Relaxed structures: Pt9Pd2Au

In Pt9Pd2Au, one Pt atom in 36 (site 3 of 4) was replaced by Ni or Zn. All runs used one cell of 48 atoms, in which the atoms and the lattice relaxed.

Pt9Pd2Au (P4/mmm), relaxed in r2SCAN:
{"group": "P4/mmm", "cell": {"a": 3.953, "c": 11.803}, "sites": [["Au", "1a", 0, 0, 0], ["Pd", "2g", 0, 0, 0.3355], ["Pt", "1c", 0.5, 0.5, 0], ["Pt", "2e", 0, 0.5, 0.5], ["Pt", "2h", 0.5, 0.5, 0.3353], ["Pt", "4i", 0, 0.5, 0.1704]]}

Pt9Pd2Au (P4/mmm), relaxed in PBEsol:
{"group": "P4/mmm", "cell": {"a": 3.926, "c": 11.741}, "sites": [["Au", "1a", 0, 0, 0], ["Pd", "2g", 0, 0, 0.3354], ["Pt", "1c", 0.5, 0.5, 0], ["Pt", "2e", 0, 0.5, 0.5], ["Pt", "2h", 0.5, 0.5, 0.3352], ["Pt", "4i", 0, 0.5, 0.1703]]}

Pt9Pd2Au (P4/mmm), relaxed in HSE06:
{"group": "P4/mmm", "cell": {"a": 3.964, "c": 11.639}, "sites": [["Au", "1a", 0, 0, 0], ["Pd", "2g", 0, 0, 0.3362], ["Pt", "1c", 0.5, 0.5, 0], ["Pt", "2e", 0, 0.5, 0.5], ["Pt", "2h", 0.5, 0.5, 0.3357], ["Pt", "4i", 0, 0.5, 0.1711]]}

Pt9Pd2Au (P4/mmm), relaxed in HISS:
{"group": "P4/mmm", "cell": {"a": 3.961, "c": 11.566}, "sites": [["Au", "1a", 0, 0, 0], ["Pd", "2g", 0, 0, 0.3362], ["Pt", "1c", 0.5, 0.5, 0], ["Pt", "2e", 0, 0.5, 0.5], ["Pt", "2h", 0.5, 0.5, 0.336], ["Pt", "4i", 0, 0.5, 0.1712]]}

Ni substituting for Pt (site 3 of 4) in Pt9Pd2Au (P4/mmm), 1 in 36, spin-polarized, relaxed in r2SCAN:
{"group": "I4mm", "cell": {"a": 7.896, "c": 23.569}, "sites": [["Au", "8c", 0.2494, 0.2494, 0.2506], ["Ni", "2a", 0, 0, 0.4177], ["Pd", "8c", 0.2475, 0.2475, 0.4179], ["Pd", "8c", 0.2494, 0.2494, 0.5814], ["Pt", "2a", 0, 0, 0.0817], ["Pt", "2a", 0, 0, 0.2499], ["Pt", "2a", 0, 0, 0.5827], ["Pt", "2a", 0, 0, 0.7506], ["Pt", "2a", 0, 0, 0.9176], ["Pt", "4b", 0, 0.5, 0.0826], ["Pt", "4b", 0, 0.5, 0.2497], ["Pt", "4b", 0, 0.5, 0.4175], ["Pt", "8d", 0, 0.2455, 0.4988], ["Pt", "8d", 0, 0.2457, 0.3366], ["Pt", "8d", 0, 0.2496, 0.1645], ["Pt", "8d", 0, 0.2498, 0.665], ["Pt", "8d", 0, 0.2517, 0.8356], ["Pt", "8d", 0, 0.2518, 0.9995]]}

Ni substituting for Pt (site 3 of 4) in Pt9Pd2Au (P4/mmm), 1 in 36, spin-polarized, relaxed in PBEsol:
{"group": "I4mm", "cell": {"a": 7.841, "c": 23.421}, "sites": [["Au", "8c", 0.2498, 0.2498, 0.2506], ["Ni", "2a", 0, 0, 0.4177], ["Pd", "8c", 0.2468, 0.2468, 0.4177], ["Pd", "8c", 0.2497, 0.2497, 0.5817], ["Pt", "2a", 0, 0, 0.082], ["Pt", "2a", 0, 0, 0.2502], ["Pt", "2a", 0, 0, 0.5824], ["Pt", "2a", 0, 0, 0.7503], ["Pt", "2a", 0, 0, 0.9176], ["Pt", "4b", 0, 0.5, 0.0823], ["Pt", "4b", 0, 0.5, 0.2501], ["Pt", "4b", 0, 0.5, 0.4175], ["Pt", "8d", 0, 0.2464, 0.3363], ["Pt", "8d", 0, 0.2466, 0.4989], ["Pt", "8d", 0, 0.2499, 0.1648], ["Pt", "8d", 0, 0.25, 0.6649], ["Pt", "8d", 0, 0.251, 0.8357], ["Pt", "8d", 0, 0.251, 0.9994]]}

Zn substituting for Pt (site 3 of 4) in Pt9Pd2Au (P4/mmm), 1 in 36, relaxed in r2SCAN:
{"group": "I4mm", "cell": {"a": 7.899, "c": 23.598}, "sites": [["Au", "8c", 0.2499, 0.2499, 0.7506], ["Pd", "8c", 0.2454, 0.2454, 0.4178], ["Pd", "8c", 0.25, 0.25, 0.0816], ["Pt", "2a", 0, 0, 0.0818], ["Pt", "2a", 0, 0, 0.2501], ["Pt", "2a", 0, 0, 0.5826], ["Pt", "2a", 0, 0, 0.7503], ["Pt", "2a", 0, 0, 0.9178], ["Pt", "4b", 0, 0.5, 0.0833], ["Pt", "4b", 0, 0.5, 0.249], ["Pt", "4b", 0, 0.5, 0.4176], ["Pt", "8d", 0, 0.2475, 0.4998], ["Pt", "8d", 0, 0.2479, 0.3356], ["Pt", "8d", 0, 0.2492, 0.1647], ["Pt", "8d", 0, 0.2495, 0.6648], ["Pt", "8d", 0, 0.2511, 0.8359], ["Pt", "8d", 0, 0.2514, 0.9993], ["Zn", "2a", 0, 0, 0.4173]]}

Zn substituting for Pt (site 3 of 4) in Pt9Pd2Au (P4/mmm), 1 in 36, relaxed in PBEsol:
{"group": "I4mm", "cell": {"a": 7.845, "c": 23.466}, "sites": [["Au", "8c", 0.2499, 0.2499, 0.7505], ["Pd", "8c", 0.2458, 0.2458, 0.4177], ["Pd", "8c", 0.2499, 0.2499, 0.0818], ["Pt", "2a", 0, 0, 0.082], ["Pt", "2a", 0, 0, 0.2502], ["Pt", "2a", 0, 0, 0.5825], ["Pt", "2a", 0, 0, 0.7502], ["Pt", "2a", 0, 0, 0.9177], ["Pt", "4b", 0, 0.5, 0.0831], ["Pt", "4b", 0, 0.5, 0.2492], ["Pt", "4b", 0, 0.5, 0.4175], ["Pt", "8d", 0, 0.248, 0.4998], ["Pt", "8d", 0, 0.2482, 0.3355], ["Pt", "8d", 0, 0.2494, 0.1648], ["Pt", "8d", 0, 0.2496, 0.6648], ["Pt", "8d", 0, 0.2508, 0.8358], ["Pt", "8d", 0, 0.251, 0.9994], ["Zn", "2a", 0, 0, 0.4174]]}

Zn substituting for Pt (site 3 of 4) in Pt9Pd2Au (P4/mmm), 1 in 36, relaxed in HSE06:
{"group": "I4mm", "cell": {"a": 7.891, "c": 23.458}, "sites": [["Au", "8c", 0.2499, 0.2499, 0.2506], ["Pd", "8c", 0.2456, 0.2456, 0.418], ["Pd", "8c", 0.2497, 0.2497, 0.5814], ["Pt", "2a", 0, 0, 0.081], ["Pt", "2a", 0, 0, 0.2493], ["Pt", "2a", 0, 0, 0.5839], ["Pt", "2a", 0, 0, 0.7502], ["Pt", "2a", 0, 0, 0.918], ["Pt", "4b", 0, 0.5, 0.0837], ["Pt", "4b", 0, 0.5, 0.2484], ["Pt", "4b", 0, 0.5, 0.4178], ["Pt", "8d", 0, 0.2462, 0.5001], ["Pt", "8d", 0, 0.2473, 0.3355], ["Pt", "8d", 0, 0.2484, 0.1642], ["Pt", "8d", 0, 0.2501, 0.6649], ["Pt", "8d", 0, 0.2523, 0.8359], ["Pt", "8d", 0, 0.2528, 0.9995], ["Zn", "2a", 0, 0, 0.4172]]}

Zn substituting for Pt (site 3 of 4) in Pt9Pd2Au (P4/mmm), 1 in 36, relaxed in HISS:
{"group": "I4mm", "cell": {"a": 7.875, "c": 23.379}, "sites": [["Au", "8c", 0.2497, 0.2497, 0.2506], ["Pd", "8c", 0.2462, 0.2462, 0.418], ["Pd", "8c", 0.2496, 0.2496, 0.5813], ["Pt", "2a", 0, 0, 0.0803], ["Pt", "2a", 0, 0, 0.2491], ["Pt", "2a", 0, 0, 0.5849], ["Pt", "2a", 0, 0, 0.7498], ["Pt", "2a", 0, 0, 0.9183], ["Pt", "4b", 0, 0.5, 0.0839], ["Pt", "4b", 0, 0.5, 0.248], ["Pt", "4b", 0, 0.5, 0.4181], ["Pt", "8d", 0, 0.2445, 0.5002], ["Pt", "8d", 0, 0.2471, 0.3357], ["Pt", "8d", 0, 0.2475, 0.1638], ["Pt", "8d", 0, 0.2511, 0.665], ["Pt", "8d", 0, 0.2533, 0.8359], ["Pt", "8d", 0, 0.2541, 0.9995], ["Zn", "2a", 0, 0, 0.4169]]}
